Computed properties of SrYAuS3 (P21/m)

SrYAuS3 was built from SrYAuSe3 (P21/m) by replacing Se by S.

HSE06: hybrid DFT (VASP), gave the structure
r2SCAN: meta-GGA DFT (VASP), relaxed for itself
PET-OMAD-S: machine-learned potential, relaxed for itself
M08-SO: hybrid DFT (VASP), at the HSE06 geometry

Computing times, on virtual CPUs of a shared Intel Xeon server
Method | k-points | One run
HSE06 (VASP) | 2×4×2 | 11 min on 16 CPUs
r2SCAN (VASP) | 3×6×3 | 4.2 min on 2 CPUs
M08-SO (VASP) | 2×3×2 | 8.6 min on 8 CPUs
PET-OMAD-S | n/a | under 1 s on 1 CPU
One run is the wall time to compute the 12-atom cell from scratch, at fixed geometry with those k-points, plus any analysis of its bands, orbitals and charges, which differs between methods. Semilocal runs correct the energies, forces and stresses of HSE06 (VASP) for a coarse k-mesh, and a single run's time leaves them out.

The formation energy's elemental references include the S8 molecule. M08-SO is a global hybrid meta-GGA of the Minnesota family, with many parameters that were fitted to molecules. M08-SO typically makes a semiconductor's gap 1.7 eV too wide. The HSE06 k-mesh is coarse, which can put its gap about 0.05 eV off.

Property | Method and value
Band gap (eV) | HSE06 gives 1.18, r2SCAN gives 0.39, M08-SO gives 3.35
Formation energy (eV/atom) | HSE06 gives −1.711, r2SCAN gives −1.805, PET-OMAD-S gives −1.619
Volume per atom (Å³) | HSE06 gives 23.52, r2SCAN gives 23.59, PET-OMAD-S gives 22.72
Bulk modulus (GPa) | PET-OMAD-S gives 55

In HSE06 the gap is nearly direct; the valence edge is mainly S p and Au d.

At 0 K, PET-OMAD-S finds no imaginary vibration in a supercell of 24 atoms.

The crystal is monoclinic (P21/m). Its primitive cell in extended XYZ format, in Å:
12
Lattice="8.15 0 0.2382 0 3.9994 0 -2.449 0 8.586" pbc="T T T"
S -1.303 3 7.431
S 7.004 1 1.394
S 2.515 3 7.435
S 3.186 1 1.389
S 4.784 3 4.331
S 0.916 1 4.493
Sr 1.025 3 2.083
Sr 4.676 1 6.741
Y 5.083 3 1.594
Y 0.618 1 7.231
Au -0.483 3 5.033
Au 6.184 1 3.791